Crystal record: Li2BaCdSb2 (C2/m)

This crystal was modelled from Li2BaCaP2 (P-3m1) by replacing P by As, then replacing As by Sb, then replacing Ca by Cd.

How was it computed?
Our DFT code relaxed the cell in r2SCAN, with our DFT code's soft PAW datasets, plane waves to 500 eV, Gaussian smearing of 0.02 eV. A copy was also relaxed with the hybrid HSE06 (our DFT code), PBEsol (our DFT code) and the hybrid HSEsol+SOC (our DFT code).

Computing times, on virtual CPUs of a shared AMD EPYC server
Method | k-points | One run
r2SCAN (our DFT code) | 7×7×3 | 40 s on 1 CPU
r2SCAN (GPAW) | 7×7×3 | not given
PBEsol (our DFT code) | 7×7×3 | 32 s on 1 CPU
SCAN (GPAW) | 7×7×3 | not given
MS0 (VASP) | 7×7×3 | not given
HSE06 (our DFT code) | 7×7×3 | 48 s on 2 CPUs
HSEsol+SOC (our DFT code) | 4×4×2 | 3.3 min on 2 CPUs
One run is the wall time to compute the 6-atom cell from scratch, at fixed geometry with those k-points, plus any analysis of its bands, orbitals and charges, which differs between methods. Semilocal runs correct the energies, forces and stresses of HSEsol+SOC (our DFT code) for a coarse k-mesh, and a single run's time leaves them out.

The relaxed crystal lies within 0.1 Å of the higher symmetry P-3m1. In a test of crystals so near a higher symmetry, about one in twenty had stopped over 1 meV per atom short of its minimum. HSEsol is HSE06's screened hybrid on PBEsol in place of PBE. A review of the runs doubts the band gap, highest phonon at Γ, formation energy and volume per atom from MS0 (VASP) and HSEsol+SOC (our DFT code), as this method may have relaxed the cell to another structure than the given one.

Where are the atoms?
{"space_group": "C2/m (No. 12)", "abc_angstrom": [8.203, 4.753, 8.066], "angles": [90, 90.23, 90], "sites": [["Li", "4i", 0.3337, 0, 0.3683], ["Sb", "4i", 0.6674, 0, 0.2784], ["Cd", "2c", 0, 0, 0.5], ["Ba", "2a", 0, 0, 0]]}

What does the calculation predict?
Band gap (eV): r2SCAN gives 0.29, HSE06 gives 0.40, PBEsol gives 0.06, HSEsol+SOC gives 0.00
Formation energy (eV/atom): r2SCAN gives −0.790, HSE06 gives −0.771, PBEsol gives −0.678
Volume per atom (Å³): r2SCAN gives 26.21, HSE06 gives 25.95, PBEsol gives 25.04, HSEsol+SOC gives 25.53
Highest TO phonon at Γ (cm⁻¹): r2SCAN gives 326, HSE06 gives 336, PBEsol gives 339

What is known of its stability?
At 0 K, r2SCAN finds no imaginary vibration at the zone centre, though PBEsol finds it unstable against strain.